Computed properties of La3Cu4Ga4 (I-43m)

The starting structure is a calculated one from the Alexandria database (agm002267112).

We optimised the atoms and lattice with plane-wave r2SCAN in VASP, keeping the symmetry. We then ran OFR2 (VASP) on the result. For comparison we relaxed it with PBEsol (Quantum ESPRESSO) and the machine-learned potential PET-OMat-S.

Computing times, on virtual CPUs of a shared Intel Xeon server
Method | k-points | One run
r2SCAN (VASP) | 6×6×6 | not given
PBEsol (Quantum ESPRESSO) | 6×6×6 | 4.5 min on 8 CPUs
OFR2 (VASP) | 6×6×6 | not given
r2SCAN+rVV10 (VASP) | 6×6×6 | not given
PET-OMat-S | n/a | under 1 s on 1 CPU
One run is the wall time to compute the 11-atom cell from scratch, at fixed geometry with those k-points, plus any analysis of its bands, orbitals and charges, which differs between methods.

OFR2 is an orbital-free form of r2SCAN, made for metals, which takes the density's Laplacian in place of the kinetic energy density. The density of states is a broadened average over interpolated bands, and can be 20% or more from the value at the Fermi level itself.

The crystal is cubic (I-43m). Its primitive cell in POSCAR format:
La3Cu4Ga4
1.0
-3.8043 3.8043 3.8043
3.8043 -3.8043 3.8043
3.8043 3.8043 -3.8043
Cu Ga La
4 4 3
Direct
0.2467 0 0
0 0.2467 0
0.7533 0.7533 0.7533
0 0 0.2467
0.607 0 0
0 0.607 0
0.393 0.393 0.393
0 0 0.607
0.5 0.5 0
0.5 0 0.5
0 0.5 0.5

At 0 K, PET-OMat-S finds no imaginary vibration at the zone centre.

Formation energy (eV/atom): r2SCAN gives −0.457, PBEsol gives −0.416, PET-OMat-S gives −0.393
Volume per atom (Å³): r2SCAN gives 20.02, PBEsol gives 19.46, PET-OMat-S gives 20.38
Bulk modulus (GPa): PET-OMat-S gives 74
Density of states within 0.4 eV of E_F (states/eV per atom): r2SCAN gives 0.44, PBEsol gives 0.50, OFR2 gives 0.49

It has no band gap in r2SCAN, and the states at the Fermi level are mainly La d, Cu d and Ga p. r2SCAN in the program GPAW has no result, as it didn't converge within the allowed steps.